Relaxed structures: CdHgZn2S4

In CdHgZn2S4, every Cd atom was replaced by Be, Mg or Pb. Each began in the structure of CdHgZn2S4, and the atoms and the lattice relaxed within its symmetry.

CdHgZn2S4 (R3m), relaxed in HSE06 (our DFT code):
{"group": "R3m", "cell": {"a": 3.994, "c": 39.518}, "sites": [["Cd", "3a", 0, 0, 0.9993], ["Hg", "3a", 0, 0, 0.4986], ["S", "3a", 0, 0, 0.1913], ["S", "3a", 0, 0, 0.4345], ["S", "3a", 0, 0, 0.6908], ["S", "3a", 0, 0, 0.9351], ["Zn", "3a", 0, 0, 0.2504], ["Zn", "3a", 0, 0, 0.75]]}

CdHgZn2S4 (R3m), relaxed in PBEsol+U (VASP):
{"group": "R3m", "cell": {"a": 3.917, "c": 38.968}, "sites": [["Cd", "3a", 0, 0, 0.0012], ["Hg", "3a", 0, 0, 0.5021], ["S", "3a", 0, 0, 0.0655], ["S", "3a", 0, 0, 0.3081], ["S", "3a", 0, 0, 0.5663], ["S", "3a", 0, 0, 0.8075], ["Zn", "3a", 0, 0, 0.2499], ["Zn", "3a", 0, 0, 0.7494]]}

CdHgZn2S4 (R3m), relaxed in r2SCAN+rVV10 (our DFT code):
{"group": "R3m", "cell": {"a": 3.949, "c": 39.399}, "sites": [["Cd", "3a", 0, 0, 0.9989], ["Hg", "3a", 0, 0, 0.498], ["S", "3a", 0, 0, 0.192], ["S", "3a", 0, 0, 0.4342], ["S", "3a", 0, 0, 0.6913], ["S", "3a", 0, 0, 0.935], ["Zn", "3a", 0, 0, 0.2505], ["Zn", "3a", 0, 0, 0.75]]}

CdHgZn2S4 (R3m), relaxed in LDA (CP2K):
{"group": "R3m", "cell": {"a": 3.911, "c": 38.924}, "sites": [["Cd", "3a", 0, 0, 0.0011], ["Hg", "3a", 0, 0, 0.5018], ["S", "3a", 0, 0, 0.0653], ["S", "3a", 0, 0, 0.3086], ["S", "3a", 0, 0, 0.5658], ["S", "3a", 0, 0, 0.8082], ["Zn", "3a", 0, 0, 0.2497], ["Zn", "3a", 0, 0, 0.7495]]}

BeHgZn2S4 (R3m), relaxed in HSE06 (our DFT code):
{"group": "R3m", "cell": {"a": 3.804, "c": 38.049}, "sites": [["Be", "3a", 0, 0, 0.9991], ["Hg", "3a", 0, 0, 0.4971], ["S", "3a", 0, 0, 0.1957], ["S", "3a", 0, 0, 0.4317], ["S", "3a", 0, 0, 0.682], ["S", "3a", 0, 0, 0.9446], ["Zn", "3a", 0, 0, 0.2566], ["Zn", "3a", 0, 0, 0.7434]]}

BeHgZn2S4 (R3m), relaxed in PBEsol (our DFT code):
{"group": "R3m", "cell": {"a": 3.762, "c": 37.761}, "sites": [["Be", "3a", 0, 0, 0.0006], ["Hg", "3a", 0, 0, 0.5034], ["S", "3a", 0, 0, 0.0554], ["S", "3a", 0, 0, 0.3179], ["S", "3a", 0, 0, 0.5687], ["S", "3a", 0, 0, 0.8039], ["Zn", "3a", 0, 0, 0.2567], ["Zn", "3a", 0, 0, 0.7434]]}

BeHgZn2S4 (R3m), relaxed in r2SCAN (our DFT code):
{"group": "R3m", "cell": {"a": 3.786, "c": 38.065}, "sites": [["Be", "3a", 0, 0, 0.9991], ["Hg", "3a", 0, 0, 0.4966], ["S", "3a", 0, 0, 0.1963], ["S", "3a", 0, 0, 0.4313], ["S", "3a", 0, 0, 0.6822], ["S", "3a", 0, 0, 0.9446], ["Zn", "3a", 0, 0, 0.2566], ["Zn", "3a", 0, 0, 0.7432]]}

BeHgZn2S4 (R3m), relaxed in r2SCAN+rVV10 (our DFT code):
{"group": "R3m", "cell": {"a": 3.766, "c": 37.976}, "sites": [["Be", "3a", 0, 0, 0.9992], ["Hg", "3a", 0, 0, 0.4964], ["S", "3a", 0, 0, 0.1964], ["S", "3a", 0, 0, 0.4313], ["S", "3a", 0, 0, 0.6823], ["S", "3a", 0, 0, 0.9447], ["Zn", "3a", 0, 0, 0.2566], ["Zn", "3a", 0, 0, 0.7432]]}

MgHgZn2S4 (R3m), relaxed in PBEsol (our DFT code):
{"group": "R3m", "cell": {"a": 3.919, "c": 38.768}, "sites": [["Hg", "3a", 0, 0, 0.5019], ["Mg", "3a", 0, 0, 0], ["S", "3a", 0, 0, 0.0631], ["S", "3a", 0, 0, 0.3113], ["S", "3a", 0, 0, 0.5665], ["S", "3a", 0, 0, 0.8076], ["Zn", "3a", 0, 0, 0.2514], ["Zn", "3a", 0, 0, 0.7482]]}

MgHgZn2S4 (R3m), relaxed in r2SCAN (our DFT code):
{"group": "R3m", "cell": {"a": 3.938, "c": 39.033}, "sites": [["Hg", "3a", 0, 0, 0.498], ["Mg", "3a", 0, 0, 0.0001], ["S", "3a", 0, 0, 0.1927], ["S", "3a", 0, 0, 0.4332], ["S", "3a", 0, 0, 0.6884], ["S", "3a", 0, 0, 0.9374], ["Zn", "3a", 0, 0, 0.252], ["Zn", "3a", 0, 0, 0.7482]]}

MgHgZn2S4 (R3m), relaxed in r2SCAN+rVV10 (our DFT code):
{"group": "R3m", "cell": {"a": 3.92, "c": 38.913}, "sites": [["Hg", "3a", 0, 0, 0.4978], ["Mg", "3a", 0, 0, 0], ["S", "3a", 0, 0, 0.1927], ["S", "3a", 0, 0, 0.4332], ["S", "3a", 0, 0, 0.6885], ["S", "3a", 0, 0, 0.9373], ["Zn", "3a", 0, 0, 0.252], ["Zn", "3a", 0, 0, 0.7483]]}

PbHgZn2S4 (R3m), unstable to distortion according to a learned potential, relaxed in PBEsol (our DFT code):
{"group": "R3m", "cell": {"a": 3.949, "c": 42.27}, "sites": [["Hg", "3a", 0, 0, 0.5015], ["Pb", "3a", 0, 0, 0.0015], ["S", "3a", 0, 0, 0.0739], ["S", "3a", 0, 0, 0.2994], ["S", "3a", 0, 0, 0.5623], ["S", "3a", 0, 0, 0.8116], ["Zn", "3a", 0, 0, 0.2434], ["Zn", "3a", 0, 0, 0.7561]]}

PbHgZn2S4 (R3m), unstable to distortion according to a learned potential, relaxed in r2SCAN (our DFT code):
{"group": "R3m", "cell": {"a": 3.975, "c": 42.715}, "sites": [["Hg", "3a", 0, 0, 0.5015], ["Pb", "3a", 0, 0, 0.0012], ["S", "3a", 0, 0, 0.0741], ["S", "3a", 0, 0, 0.2994], ["S", "3a", 0, 0, 0.5625], ["S", "3a", 0, 0, 0.8117], ["Zn", "3a", 0, 0, 0.2434], ["Zn", "3a", 0, 0, 0.7563]]}

PbHgZn2S4 (R3m), unstable to distortion according to a learned potential, relaxed in PBEsol+U (VASP):
{"group": "R3m", "cell": {"a": 3.916, "c": 42.063}, "sites": [["Hg", "3a", 0, 0, 0.502], ["Pb", "3a", 0, 0, 0.0016], ["S", "3a", 0, 0, 0.0743], ["S", "3a", 0, 0, 0.2988], ["S", "3a", 0, 0, 0.563], ["S", "3a", 0, 0, 0.8109], ["Zn", "3a", 0, 0, 0.2435], ["Zn", "3a", 0, 0, 0.7561]]}

PbHgZn2S4 (R3m), unstable to distortion according to a learned potential, relaxed in r2SCAN+rVV10 (our DFT code):
{"group": "R3m", "cell": {"a": 3.95, "c": 42.548}, "sites": [["Hg", "3a", 0, 0, 0.4983], ["Pb", "3a", 0, 0, 0.9986], ["S", "3a", 0, 0, 0.1885], ["S", "3a", 0, 0, 0.4376], ["S", "3a", 0, 0, 0.7007], ["S", "3a", 0, 0, 0.926], ["Zn", "3a", 0, 0, 0.2438], ["Zn", "3a", 0, 0, 0.7566]]}

PbHgZn2S4 (R3m), unstable to distortion according to a learned potential, relaxed in LDA (CP2K):
{"group": "R3m", "cell": {"a": 3.902, "c": 41.942}, "sites": [["Hg", "3a", 0, 0, 0.4982], ["Pb", "3a", 0, 0, 0.9985], ["S", "3a", 0, 0, 0.1887], ["S", "3a", 0, 0, 0.4375], ["S", "3a", 0, 0, 0.7005], ["S", "3a", 0, 0, 0.9262], ["Zn", "3a", 0, 0, 0.2441], ["Zn", "3a", 0, 0, 0.7564]]}

PbHgZn2S4 (R3m), held on the lattice of CdHgZn2S4, relaxed in HSE06 (our DFT code):
{"group": "R3m", "cell": {"a": 3.994, "c": 39.517}, "sites": [["Hg", "3a", 0, 0, 0.5001], ["Pb", "3a", 0, 0, 0.9981], ["S", "3a", 0, 0, 0.1872], ["S", "3a", 0, 0, 0.4366], ["S", "3a", 0, 0, 0.6998], ["S", "3a", 0, 0, 0.9248], ["Zn", "3a", 0, 0, 0.2452], ["Zn", "3a", 0, 0, 0.7582]]}

PbHgZn2S4 (R3m), held on the lattice of CdHgZn2S4, relaxed in PBEsol (our DFT code):
{"group": "R3m", "cell": {"a": 3.944, "c": 39.16}, "sites": [["Hg", "3a", 0, 0, 0.5003], ["Pb", "3a", 0, 0, 0.0025], ["S", "3a", 0, 0, 0.0756], ["S", "3a", 0, 0, 0.2998], ["S", "3a", 0, 0, 0.5637], ["S", "3a", 0, 0, 0.8122], ["Zn", "3a", 0, 0, 0.2416], ["Zn", "3a", 0, 0, 0.7543]]}

PbHgZn2S4 (R3m), held on the lattice of CdHgZn2S4, relaxed in r2SCAN (our DFT code):
{"group": "R3m", "cell": {"a": 3.971, "c": 39.528}, "sites": [["Hg", "3a", 0, 0, 0.4998], ["Pb", "3a", 0, 0, 0.9978], ["S", "3a", 0, 0, 0.1878], ["S", "3a", 0, 0, 0.4364], ["S", "3a", 0, 0, 0.7002], ["S", "3a", 0, 0, 0.9245], ["Zn", "3a", 0, 0, 0.2454], ["Zn", "3a", 0, 0, 0.7582]]}

PbHgZn2S4 (R3m), held on the lattice of CdHgZn2S4, relaxed in r2SCAN+rVV10 (our DFT code):
{"group": "R3m", "cell": {"a": 3.949, "c": 39.397}, "sites": [["Hg", "3a", 0, 0, 0.5004], ["Pb", "3a", 0, 0, 0.0024], ["S", "3a", 0, 0, 0.0756], ["S", "3a", 0, 0, 0.2997], ["S", "3a", 0, 0, 0.5637], ["S", "3a", 0, 0, 0.8122], ["Zn", "3a", 0, 0, 0.2416], ["Zn", "3a", 0, 0, 0.7545]]}
